Sn2NbPbO6 (P4mm)

This crystal was built from Sn2TiPbO6 (P4mm; itself made from PbTiO3 by substitution) by replacing Ti by Nb.

Method
r2SCAN: meta-GGA DFT (VASP), gave the structure
MACE-MPA-0: machine-learned potential, relaxed for itself

Computing times, on virtual CPUs of a shared Intel Xeon server
Method | k-points | One run
r2SCAN (VASP) | 8×8×4 | not given
TASK (VASP) | 8×8×4 | not given
HSE06 (VASP) | 8×8×4 | not given
MACE-MPA-0 | n/a | under 1 s on 1 CPU
PBEsol+DMFT (w2dynamics) | 10×10×4 | 11 min on 8 CPUs
One run is the wall time to compute the 10-atom cell from scratch, at fixed geometry with those k-points, plus any analysis of its bands, orbitals and charges, which differs between methods. HSE06 (VASP) takes its exact exchange from every second k-point along each axis. DMFT's k-points and times are for primitive cells, which can have fewer atoms, and one run covers its bands and all the iterations of its loop.

A machine-learned potential finds that this structure, once disturbed, distorts and gains at least 83 meV per atom. The density of states is a broadened average over interpolated bands, and can be 20% or more from the value at the Fermi level itself.

Properties
Property | Method and value
Formation energy (eV/atom) | r2SCAN gives −1.851, MACE-MPA-0 gives −1.822
Volume per atom (Å³) | r2SCAN gives 14.60, MACE-MPA-0 gives 15.41
Density of states at E_F (states/eV per atom) | r2SCAN gives 0.15

It has no band gap in r2SCAN. It has none in HSE06 either. Dynamical mean-field theory (PBEsol+DMFT in w2dynamics; U = 3.1 eV and J = 0.48 eV on Nb d; a static U of 8 eV on O p) describes the paramagnet at 600 K. Such results depend on U and J, and some true Mott insulators stay metals. The paramagnet is a Fermi liquid. It has a mass enhancement of 1.3 and no large unscreened d moment.

Stability
At 0 K, MACE-MPA-0 finds it unstable, with imaginary vibration at the zone centre (down to 129i cm⁻¹).

Structure
The crystal is tetragonal (P4mm). Its primitive cell in POSCAR format:
Sn2NbPbO6
1.0
4.0211 0 0
0 4.0211 0
0 0 9.0267
O Nb Sn Pb
6 1 2 1
Direct
0 0.5 0.2828
0.5 0 0.2828
0.5 0.5 0.043
0 0.5 0.7813
0.5 0 0.7813
0.5 0.5 0.4929
0.5 0.5 0.243
0.5 0.5 0.7131
0 0 0.4374
0 0 0.9425